Relaxed structures: HfZrC

In HfZrC, one C atom in 9 was replaced by N or O. All runs used one cell of 27 atoms, in which the atoms and the lattice relaxed.

HfZrC (P3m1), relaxed in PBEsol (our DFT code):
{"group": "P3m1", "cell": {"a": 3.271, "c": 5.336}, "sites": [["C", "1b", "1/3", "2/3", 0.7706], ["Hf", "1a", 0, 0, 0.0014], ["Zr", "1c", "2/3", "1/3", 0.5301]]}

HfZrC (P3m1), relaxed in r2SCAN+D3(BJ)-ATM (our DFT code):
{"group": "P3m1", "cell": {"a": 3.295, "c": 5.359}, "sites": [["C", "1b", "1/3", "2/3", 0.2289], ["Hf", "1a", 0, 0, 0.9987], ["Zr", "1c", "2/3", "1/3", 0.4702]]}

HfZrC (P3m1), relaxed in OFR2 (VASP):
{"group": "P3m1", "cell": {"a": 3.285, "c": 5.343}, "sites": [["C", "1b", "1/3", "2/3", 0.2287], ["Hf", "1a", 0, 0, 0.9979], ["Zr", "1c", "2/3", "1/3", 0.4714]]}

HfZrC (P3m1), relaxed in HSE06 (our DFT code):
{"group": "P3m1", "cell": {"a": 3.299, "c": 5.389}, "sites": [["C", "1b", "1/3", "2/3", 0.2305], ["Hf", "1a", 0, 0, 0.0011], ["Zr", "1c", "2/3", "1/3", 0.4663]]}

N substituting for C in HfZrC (P3m1), 1 in 9, relaxed in r2SCAN (our DFT code):
{"group": "R3m", "cell": {"a": 9.895, "c": 16.075}, "sites": [["C", "3a", 0, 0, 0.5204], ["C", "3a", 0, 0, 0.8543], ["C", "18c", 0.0006, 0.3338, 0.8541], ["Hf", "9b", 0.2208, 0.1104, 0.1112], ["Hf", "9b", 0.2221, 0.4442, 0.11], ["Hf", "9b", 0.2222, 0.1111, 0.7774], ["N", "3a", 0, 0, 0.1867], ["Zr", "9b", 0.1105, 0.2211, 0.2674], ["Zr", "9b", 0.111, 0.5555, 0.6019], ["Zr", "9b", 0.111, 0.2221, 0.6012]]}

N substituting for C in HfZrC (P3m1), 1 in 9, relaxed in PBEsol (our DFT code):
{"group": "R3m", "cell": {"a": 9.792, "c": 15.956}, "sites": [["C", "3a", 0, 0, 0.5206], ["C", "3a", 0, 0, 0.8545], ["C", "18c", 0.0005, 0.3337, 0.8543], ["Hf", "9b", 0.2209, 0.1104, 0.1109], ["Hf", "9b", 0.2221, 0.4442, 0.1096], ["Hf", "9b", 0.2221, 0.1111, 0.777], ["N", "3a", 0, 0, 0.1869], ["Zr", "9b", 0.1104, 0.2208, 0.2675], ["Zr", "9b", 0.111, 0.5555, 0.6021], ["Zr", "9b", 0.111, 0.2221, 0.6014]]}

N substituting for C in HfZrC (P3m1), 1 in 9, relaxed in r2SCAN+D3(BJ)-ATM (our DFT code):
{"group": "R3m", "cell": {"a": 9.867, "c": 16.018}, "sites": [["C", "3a", 0, 0, 0.187], ["C", "3a", 0, 0, 0.521], ["C", "18c", 0.0006, 0.3338, 0.5208], ["Hf", "9b", 0.2209, 0.1104, 0.7776], ["Hf", "9b", 0.2221, 0.4442, 0.7764], ["Hf", "9b", 0.2222, 0.1111, 0.4438], ["N", "3a", 0, 0, 0.8533], ["Zr", "9b", 0.1105, 0.221, 0.9344], ["Zr", "9b", 0.111, 0.5555, 0.2689], ["Zr", "9b", 0.111, 0.2221, 0.2682]]}

N substituting for C in HfZrC (P3m1), 1 in 9, relaxed in OFR2 (VASP):
{"group": "R3m", "cell": {"a": 9.832, "c": 15.974}, "sites": [["C", "3a", 0, 0, 0.5203], ["C", "3a", 0, 0, 0.8542], ["C", "18c", 0.0006, 0.3338, 0.8541], ["Hf", "9b", 0.2205, 0.1103, 0.1107], ["Hf", "9b", 0.2221, 0.4442, 0.1094], ["Hf", "9b", 0.2222, 0.1111, 0.7768], ["N", "3a", 0, 0, 0.1863], ["Zr", "9b", 0.1104, 0.2208, 0.2681], ["Zr", "9b", 0.1109, 0.5555, 0.6026], ["Zr", "9b", 0.111, 0.2221, 0.6019]]}

N substituting for C in HfZrC (P3m1), 1 in 9, relaxed in HSE06 (our DFT code):
{"group": "R3m", "cell": {"a": 9.881, "c": 16.092}, "sites": [["C", "3a", 0, 0, 0.1874], ["C", "3a", 0, 0, 0.5216], ["C", "18c", 0.0004, 0.3337, 0.5214], ["Hf", "9b", 0.2208, 0.1104, 0.7784], ["Hf", "9b", 0.222, 0.444, 0.777], ["Hf", "9b", 0.2221, 0.111, 0.4446], ["N", "3a", 0, 0, 0.854], ["Zr", "9b", 0.1105, 0.2209, 0.933], ["Zr", "9b", 0.1107, 0.5554, 0.2677], ["Zr", "9b", 0.111, 0.222, 0.2667]]}

O substituting for C in HfZrC (P3m1), 1 in 9, relaxed in r2SCAN (our DFT code):
{"group": "R3m", "cell": {"a": 9.894, "c": 16.028}, "sites": [["C", "3a", 0, 0, 0.1869], ["C", "3a", 0, 0, 0.521], ["C", "18c", 0.0011, 0.3342, 0.5208], ["Hf", "9b", 0.2212, 0.4424, 0.4434], ["Hf", "9b", 0.222, 0.111, 0.4438], ["Hf", "9b", 0.2222, 0.1111, 0.1093], ["O", "3a", 0, 0, 0.8528], ["Zr", "9b", 0.1093, 0.5546, 0.6018], ["Zr", "9b", 0.1109, 0.2218, 0.2682], ["Zr", "9b", 0.111, 0.222, 0.6027]]}

O substituting for C in HfZrC (P3m1), 1 in 9, relaxed in PBEsol (our DFT code):
{"group": "R3m", "cell": {"a": 9.785, "c": 15.917}, "sites": [["C", "3a", 0, 0, 0.5204], ["C", "3a", 0, 0, 0.8546], ["C", "18c", 0.0008, 0.334, 0.8543], ["Hf", "9b", 0.2212, 0.4425, 0.7763], ["Hf", "9b", 0.222, 0.111, 0.7766], ["Hf", "9b", 0.2222, 0.4444, 0.1088], ["O", "3a", 0, 0, 0.1865], ["Zr", "9b", 0.1098, 0.5549, 0.9353], ["Zr", "9b", 0.1109, 0.2219, 0.6019], ["Zr", "9b", 0.111, 0.2221, 0.9364]]}

O substituting for C in HfZrC (P3m1), 1 in 9, relaxed in r2SCAN+D3(BJ)-ATM (our DFT code):
{"group": "R3m", "cell": {"a": 9.864, "c": 15.977}, "sites": [["C", "3a", 0, 0, 0.5202], ["C", "3a", 0, 0, 0.8543], ["C", "18c", 0.0011, 0.3343, 0.8542], ["Hf", "9b", 0.2212, 0.4425, 0.7764], ["Hf", "9b", 0.222, 0.111, 0.7768], ["Hf", "9b", 0.2222, 0.1111, 0.4423], ["O", "3a", 0, 0, 0.1861], ["Zr", "9b", 0.1094, 0.5547, 0.9355], ["Zr", "9b", 0.1109, 0.2218, 0.6019], ["Zr", "9b", 0.111, 0.222, 0.9364]]}

O substituting for C in HfZrC (P3m1), 1 in 9, relaxed in OFR2 (VASP):
{"group": "R3m", "cell": {"a": 9.821, "c": 15.942}, "sites": [["C", "3a", 0, 0, 0.1868], ["C", "3a", 0, 0, 0.5209], ["C", "18c", 0.001, 0.3342, 0.5208], ["Hf", "9b", 0.2215, 0.443, 0.4428], ["Hf", "9b", 0.2221, 0.111, 0.4431], ["Hf", "9b", 0.2222, 0.4443, 0.7753], ["O", "3a", 0, 0, 0.8518], ["Zr", "9b", 0.1097, 0.5549, 0.6027], ["Zr", "9b", 0.1109, 0.2218, 0.2691], ["Zr", "9b", 0.1111, 0.2221, 0.6036]]}

O substituting for C in HfZrC (P3m1), 1 in 9, relaxed in HSE06 (our DFT code):
{"group": "R3m", "cell": {"a": 9.89, "c": 16.033}, "sites": [["C", "3a", 0, 0, 0.5206], ["C", "3a", 0, 0, 0.8551], ["C", "18c", 0.0007, 0.3339, 0.8547], ["Hf", "9b", 0.2212, 0.4423, 0.7774], ["Hf", "9b", 0.222, 0.111, 0.7778], ["Hf", "9b", 0.2222, 0.4444, 0.1097], ["O", "3a", 0, 0, 0.1869], ["Zr", "9b", 0.1093, 0.5547, 0.9338], ["Zr", "9b", 0.1109, 0.2218, 0.6003], ["Zr", "9b", 0.1111, 0.2222, 0.9351]]}
